Relaxed structures: Hf2ZrTiN4

In Hf2ZrTiN4, one N atom in 16 (next to 6 Hf) was replaced by C, O or S. All runs used one cell of 32 atoms, in which the atoms and the lattice relaxed.

Hf2ZrTiN4 (P3m1), relaxed in HSE06:
{"group": "P3m1", "cell": {"a": 3.101, "c": 10.678}, "sites": [["Hf", "1a", 0, 0, 0.3811], ["Hf", "1c", "2/3", "1/3", 0.1252], ["N", "1b", "1/3", "2/3", 0.2531], ["N", "1b", "1/3", "2/3", 0.5065], ["N", "1b", "1/3", "2/3", 0.7411], ["N", "1b", "1/3", "2/3", 0.9991], ["Ti", "1c", "2/3", "1/3", 0.6245], ["Zr", "1a", 0, 0, 0.8692]]}

C substituting for N (next to 6 Hf) in Hf2ZrTiN4 (P3m1), 1 in 16, relaxed in r2SCAN:
{"group": "P3m1", "cell": {"a": 6.227, "c": 10.748}, "sites": [["C", "1a", 0, 0, 0.2533], ["Hf", "1b", "1/3", "2/3", 0.3814], ["Hf", "1c", "2/3", "1/3", 0.1254], ["Hf", "3d", 0.1665, 0.3331, 0.127], ["Hf", "3d", 0.3333, 0.1666, 0.3793], ["N", "1a", 0, 0, 0.5082], ["N", "1a", 0, 0, 0.7418], ["N", "1a", 0, 0, 0.9978], ["N", "3d", 0.0001, 0.5001, 0.253], ["N", "3d", 0.0002, 0.5001, 0.7411], ["N", "3d", 0.0023, 0.5012, 0.5058], ["N", "3d", 0.5009, 0.0019, 0.9996], ["Ti", "1c", "2/3", "1/3", 0.6246], ["Ti", "3d", 0.1663, 0.3325, 0.6244], ["Zr", "1b", "1/3", "2/3", 0.8694], ["Zr", "3d", 0.333, 0.1665, 0.8692]]}

C substituting for N (next to 6 Hf) in Hf2ZrTiN4 (P3m1), 1 in 16, relaxed in PBEsol:
{"group": "P3m1", "cell": {"a": 6.19, "c": 10.666}, "sites": [["C", "1a", 0, 0, 0.2533], ["Hf", "1b", "1/3", "2/3", 0.3814], ["Hf", "1c", "2/3", "1/3", 0.1253], ["Hf", "3d", 0.1667, 0.3334, 0.1265], ["Hf", "3d", 0.3334, 0.1667, 0.3799], ["N", "1a", 0, 0, 0.5087], ["N", "1a", 0, 0, 0.7415], ["N", "1a", 0, 0, 0.9976], ["N", "3d", 0.0001, 0.5, 0.2531], ["N", "3d", 0.0001, 0.5001, 0.7408], ["N", "3d", 0.002, 0.501, 0.5067], ["N", "3d", 0.5009, 0.0017, 0.999], ["Ti", "1c", "2/3", "1/3", 0.6246], ["Ti", "3d", 0.1663, 0.3325, 0.6243], ["Zr", "1b", "1/3", "2/3", 0.8692], ["Zr", "3d", 0.3331, 0.1665, 0.8691]]}

C substituting for N (next to 6 Hf) in Hf2ZrTiN4 (P3m1), 1 in 16, relaxed in HSE06:
{"group": "P3m1", "cell": {"a": 6.213, "c": 10.691}, "sites": [["C", "1a", 0, 0, 0.2533], ["Hf", "1b", "1/3", "2/3", 0.3816], ["Hf", "1c", "2/3", "1/3", 0.1251], ["Hf", "3d", 0.1665, 0.3331, 0.1266], ["Hf", "3d", 0.3332, 0.1666, 0.3795], ["N", "1a", 0, 0, 0.5093], ["N", "1a", 0, 0, 0.7419], ["N", "1a", 0, 0, 0.9967], ["N", "3d", 0.0002, 0.5001, 0.2531], ["N", "3d", 0.0003, 0.5002, 0.7412], ["N", "3d", 0.0022, 0.5011, 0.5068], ["N", "3d", 0.5009, 0.0018, 0.9985], ["Ti", "1c", "2/3", "1/3", 0.6251], ["Ti", "3d", 0.1661, 0.3322, 0.6249], ["Zr", "1b", "1/3", "2/3", 0.8691], ["Zr", "3d", 0.333, 0.1665, 0.8688]]}

O substituting for N (next to 6 Hf) in Hf2ZrTiN4 (P3m1), 1 in 16, relaxed in r2SCAN:
{"group": "P3m1", "cell": {"a": 6.212, "c": 10.755}, "sites": [["Hf", "1b", "1/3", "2/3", 0.3798], ["Hf", "1c", "2/3", "1/3", 0.1266], ["Hf", "3d", 0.1688, 0.3377, 0.1227], ["Hf", "3d", 0.3383, 0.1691, 0.3841], ["N", "1a", 0, 0, 0.0028], ["N", "1a", 0, 0, 0.5025], ["N", "1a", 0, 0, 0.7404], ["N", "3d", 0.0001, 0.5, 0.2531], ["N", "3d", 0.0007, 0.5004, 0], ["N", "3d", 0.5001, 0.0002, 0.5059], ["N", "3d", 0.5001, 0.0003, 0.741], ["O", "1a", 0, 0, 0.2529], ["Ti", "1c", "2/3", "1/3", 0.6258], ["Ti", "3d", 0.1667, 0.3334, 0.624], ["Zr", "1b", "1/3", "2/3", 0.8678], ["Zr", "3d", 0.3334, 0.1667, 0.8696]]}

O substituting for N (next to 6 Hf) in Hf2ZrTiN4 (P3m1), 1 in 16, relaxed in PBEsol:
{"group": "P3m1", "cell": {"a": 6.175, "c": 10.671}, "sites": [["Hf", "1b", "1/3", "2/3", 0.3802], ["Hf", "1c", "2/3", "1/3", 0.1263], ["Hf", "3d", 0.1687, 0.3374, 0.1228], ["Hf", "3d", 0.3379, 0.169, 0.3841], ["N", "1a", 0, 0, 0.0021], ["N", "1a", 0, 0, 0.5034], ["N", "1a", 0, 0, 0.7402], ["N", "3d", 0, 0.5, 0.2532], ["N", "3d", 0.0007, 0.5004, 0.9995], ["N", "3d", 0.5001, 0.0003, 0.7408], ["N", "3d", 0.5002, 0.0003, 0.5067], ["O", "1a", 0, 0, 0.253], ["Ti", "1c", "2/3", "1/3", 0.6257], ["Ti", "3d", 0.1666, 0.3333, 0.6242], ["Zr", "1b", "1/3", "2/3", 0.8677], ["Zr", "3d", 0.3333, 0.1666, 0.8693]]}

O substituting for N (next to 6 Hf) in Hf2ZrTiN4 (P3m1), 1 in 16, relaxed in HSE06:
{"group": "P3m1", "cell": {"a": 6.2, "c": 10.689}, "sites": [["Hf", "1b", "1/3", "2/3", 0.3802], ["Hf", "1c", "2/3", "1/3", 0.126], ["Hf", "3d", 0.1688, 0.3376, 0.1224], ["Hf", "3d", 0.3381, 0.1691, 0.3844], ["N", "1a", 0, 0, 0.0017], ["N", "1a", 0, 0, 0.5035], ["N", "1a", 0, 0, 0.7405], ["N", "3d", 0, 0.5, 0.2531], ["N", "3d", 0.0007, 0.5003, 0.9989], ["N", "3d", 0.5001, 0.0002, 0.507], ["N", "3d", 0.5002, 0.0003, 0.7411], ["O", "1a", 0, 0, 0.2529], ["Ti", "1c", "2/3", "1/3", 0.626], ["Ti", "3d", 0.1667, 0.3334, 0.6244], ["Zr", "1b", "1/3", "2/3", 0.8675], ["Zr", "3d", 0.3334, 0.1667, 0.8693]]}

S substituting for N (next to 6 Hf) in Hf2ZrTiN4 (P3m1), 1 in 16, relaxed in r2SCAN:
{"group": "P3m1", "cell": {"a": 6.273, "c": 10.873}, "sites": [["Hf", "1b", "1/3", "2/3", 0.3781], ["Hf", "1c", "2/3", "1/3", 0.1271], ["Hf", "3d", 0.1744, 0.3489, 0.115], ["Hf", "3d", 0.3499, 0.1749, 0.3919], ["N", "1a", 0, 0, 0.5095], ["N", "1a", 0, 0, 0.7418], ["N", "1a", 0, 0, 0.9961], ["N", "3d", 0.0001, 0.5, 0.2529], ["N", "3d", 0.0074, 0.5037, 0.5084], ["N", "3d", 0.5004, 0.0008, 0.7414], ["N", "3d", 0.5025, 0.005, 0.9969], ["S", "1a", 0, 0, 0.2533], ["Ti", "1c", "2/3", "1/3", 0.6299], ["Ti", "3d", 0.1662, 0.3323, 0.625], ["Zr", "1b", "1/3", "2/3", 0.8649], ["Zr", "3d", 0.3326, 0.1663, 0.8684]]}

S substituting for N (next to 6 Hf) in Hf2ZrTiN4 (P3m1), 1 in 16, relaxed in PBEsol:
{"group": "P3m1", "cell": {"a": 6.234, "c": 10.787}, "sites": [["Hf", "1b", "1/3", "2/3", 0.3785], ["Hf", "1c", "2/3", "1/3", 0.127], ["Hf", "3d", 0.1741, 0.3483, 0.1151], ["Hf", "3d", 0.3489, 0.1745, 0.3919], ["N", "1a", 0, 0, 0.5099], ["N", "1a", 0, 0, 0.7413], ["N", "1a", 0, 0, 0.9959], ["N", "3d", 0.0066, 0.5033, 0.5095], ["N", "3d", 0.5, 0, 0.253], ["N", "3d", 0.5003, 0.0007, 0.7411], ["N", "3d", 0.5023, 0.0046, 0.9961], ["S", "1a", 0, 0, 0.2533], ["Ti", "1c", "2/3", "1/3", 0.6294], ["Ti", "3d", 0.1664, 0.3327, 0.6253], ["Zr", "1b", "1/3", "2/3", 0.865], ["Zr", "3d", 0.3328, 0.1664, 0.868]]}

S substituting for N (next to 6 Hf) in Hf2ZrTiN4 (P3m1), 1 in 16, relaxed in HSE06:
{"group": "P3m1", "cell": {"a": 6.259, "c": 10.808}, "sites": [["Hf", "1b", "1/3", "2/3", 0.3787], ["Hf", "1c", "2/3", "1/3", 0.1264], ["Hf", "3d", 0.1743, 0.3486, 0.1147], ["Hf", "3d", 0.3497, 0.1748, 0.3921], ["N", "1a", 0, 0, 0.5103], ["N", "1a", 0, 0, 0.7418], ["N", "1a", 0, 0, 0.9953], ["N", "3d", 0.0001, 0.5, 0.2529], ["N", "3d", 0.0074, 0.5037, 0.5094], ["N", "3d", 0.5004, 0.0007, 0.7414], ["N", "3d", 0.5024, 0.0049, 0.9958], ["S", "1a", 0, 0, 0.2533], ["Ti", "1c", "2/3", "1/3", 0.63], ["Ti", "3d", 0.1662, 0.3324, 0.6253], ["Zr", "1b", "1/3", "2/3", 0.8648], ["Zr", "3d", 0.3327, 0.1664, 0.8681]]}
